Rb2ZrBr3Cl3 (Fmm2)

Rb2ZrBr3Cl3 was modelled from Rb2ZrBr6 (Fm-3m) by replacing 50% of the Br by Cl in an ordered pattern.

How was it computed?
VASP relaxed the cell in HSE06, with PBE PAW potentials (Cl, Br, Rb_sv, Zr_sv), a 450 eV cutoff, Gaussian smearing of 0.02 eV, 25% exact exchange screened at 0.2 1/Å, and energies, forces and stresses corrected to twice the k-points along each axis by r2SCAN's change. A copy was also relaxed with r2SCAN (VASP) and the machine-learned potential SevenNet-0.

Computing times, on virtual CPUs of a shared Intel Xeon server
Method | k-points | One run
HSE06 (VASP) | 2×2×2 | not given
r2SCAN (VASP) | 4×4×4 | not given
r2SCAN (Quantum ESPRESSO) | 4×4×4 | 5.2 min on 6 CPUs
MS1 (VASP) | 4×4×4 | not given
B3PW91 (VASP) | 2×2×2 | not given
SevenNet-0 | n/a | under 1 s on 1 CPU
One run is the wall time to compute the 9-atom cell from scratch, at fixed geometry with those k-points, plus any analysis of its bands, orbitals and charges, which differs between methods. Semilocal runs correct the energies, forces and stresses of HSE06 (VASP) for a coarse k-mesh, and a single run's time leaves them out.

The formation energy's elemental references include the Br2 molecule. The HSE06 k-mesh is coarse, which can put its gap about 0.05 eV off.

Where are the atoms?
The crystal is orthorhombic (Fmm2). Its primitive cell in extended XYZ format, in Å:
9
Lattice="0 5.3882 5.3518 5.2575 0 5.3518 5.2575 5.3882 0" pbc="T T T"
Cl 2.453 5.388 5.365
Cl 8.062 5.388 5.365
Cl 5.258 5.388 2.49
Br 5.258 2.637 5.359
Br 5.258 8.139 5.359
Br 5.258 5.388 8.1
Rb 2.629 2.694 2.693
Rb 7.886 8.082 8.045
Zr 5.258 5.388 0.037

What does the calculation predict?
Band gap (eV): HSE06 gives 4.07, r2SCAN gives 3.19
Formation energy (eV/atom): HSE06 gives −1.979, r2SCAN gives −2.131, SevenNet-0 gives −1.892
Volume per atom (Å³): HSE06 gives 33.69, r2SCAN gives 32.19, SevenNet-0 gives 34.49

In HSE06 the valence edge is mainly Br p; the conduction edge is mainly Zr d. Local-orbital LDA in the program SIESTA disagrees on the volume per atom, giving 28.08 Å³.

What is known of its stability?
At 0 K, PBEsol in the program VASP finds it unstable, with imaginary vibration at the zone centre (down to 25i cm⁻¹).